Tetragonal Sr2Mn6Si5 from first principles

The starting structure is that of Sr2Cu6P5 (I4/mmm), with Cu replaced by Mn, and P replaced by Si.

Method
VASP relaxed the atoms and the lattice in PBE, with PBE PAW potentials (Si, Mn_pv, Sr_sv), a 520 eV cutoff, Gaussian smearing of 0.1 eV and 7×7×7 k-points along the computed cell's own vectors. The spins are collinear and spin–orbit coupling is left out, so no moment has an orbital part. An atom's moment is the part within a sphere round it, so the atoms' moments needn't add up to the cell's. In a test, such moments on V to Ni lay typically 0.2 to 0.4 μB from measured ordered moments. In a test, a search of spin orders like the one below ended with antiparallel spins for three in four known antiferromagnets, and with parallel ones for seven in eight ferromagnets.

Computing times, on virtual CPUs of a shared Intel Xeon server
Method | k-points | Work | Runs | Total CPU time
PBE (VASP) | 7×7×7 | 1 cell of 13 atoms, relaxed | 6 | 4.3 h
A total includes any relaxation, mostly from another method's geometry, and further runs for band edges, spin states, other properties or references, whose cells and meshes can differ.

The PBE formation energy is against the pure elements, each relaxed by the same method, and has no fitted corrections. In a test on known compounds, such values lay typically 0.05 eV per atom from measured enthalpies, and over 0.18 in one case of ten. It doesn't show whether the crystal is stable against other compounds.

Structure
The crystal is tetragonal (I4/mmm). Its 13-atom cell in extended XYZ format, in Å:
13
Lattice="0 -4.0038 0 -4.0038 0 0 2.0019 -2.0019 -13.6947" pbc="T T T"
Si -2.002 -2.002 0
Si 0 -4.004 -2.625
Si -2.002 -2.002 -11.069
Si 0 -4.004 -5.575
Si -2.002 -2.002 -8.12
Mn 0 -2.002 -1.326
Mn -2.002 -4.004 -1.326
Mn -2.002 -4.004 -12.369
Mn 0 -2.002 -12.369
Mn -2.002 -4.004 -6.847
Mn 0 -2.002 -6.847
Sr 0 -4.004 -9.612
Sr -2.002 -2.002 -4.083

Spin moments in μB, in the same order of atoms:
PBE: −0.13 −0.12 −0.12 −0.10 −0.10 2.32 2.32 2.32 2.32 2.13 2.13 −0.01 −0.01

Results
Net spin moment of the 13-atom cell: PBE gives 13.11 μB
Formation energy: PBE gives −0.248 eV/atom
Volume: PBE gives 16.89 Å³ per atom

In PBE the state given has parallel spins, and no gap or one of under 0.1 eV. Its spins started with sizes of 4 μB on Mn. The crystal was first relaxed from a start with parallel spins, and two other patterns of signs were then tried at that geometry. The first state is the one given. The nearest other had antiparallel spins that cancel, and lay 2 meV per atom of Mn above it. So small a difference leaves the true order open. The relaxation kept the symmetry of the atoms and their starting spins. Any distortions of under 0.02 Å were then averaged out.